In2Ga4PSb4As (Pm)

In2Ga4PSb4As was derived from In2Ga4PAs5 (Pm; itself made from GaAs by substitution) by replacing 80% of the As by Sb in an ordered pattern.

How was it computed?
The geometry is from PBE (VASP, 450 eV cutoff) under symmetry constraints. Values from the machine-learned potential SevenNet-l3i5 follow a separate relaxation.

Computing times, on virtual CPUs of a shared server
Method | k-points | One run
PBE (VASP) | 4×6×3 | 3.4 min on 4 CPUs
SevenNet-l3i5 | n/a | under 1 s on 1 CPU
One run is the wall time to compute the 12-atom cell from scratch, at fixed geometry with those k-points, plus any analysis of its bands, orbitals and charges, which differs between methods.

The formation energy's elemental references include orthorhombic P.

Where are the atoms?
The crystal is monoclinic (Pm). Its primitive cell in extended XYZ format, in Å:
12
Lattice="7.5686 0 -0.001 0 4.3592 0 -0.0289 0 10.638" pbc="T T T"
P 7.411 0 8.097
Ga 7.451 0 10.518
Ga 3.782 2.18 10.541
Ga 5.207 0 7.037
Ga 6.226 2.18 3.585
Sb 3.884 2.18 7.89
Sb 6.273 2.18 0.893
Sb 1.146 2.18 4.492
Sb 2.492 0 0.718
As 5.19 0 4.485
In 1.077 2.18 7.303
In 2.654 0 3.58

What is known of its stability?
At 0 K, SevenNet-l3i5 finds no imaginary vibration in a supercell of 24 atoms. Its PBE energy of mixing from In2Ga4PAs5 and In2Ga4PSb5 in the Pm structure is +13 meV/atom.

What does the calculation predict?
Property | Method and value
Formation energy (eV/atom) | PBE gives −0.171, SevenNet-l3i5 gives −0.181
Volume per atom (Å³) | PBE gives 29.25, SevenNet-l3i5 gives 29.05
Bulk modulus (GPa) | SevenNet-l3i5 gives 41

It has no band gap in PBE.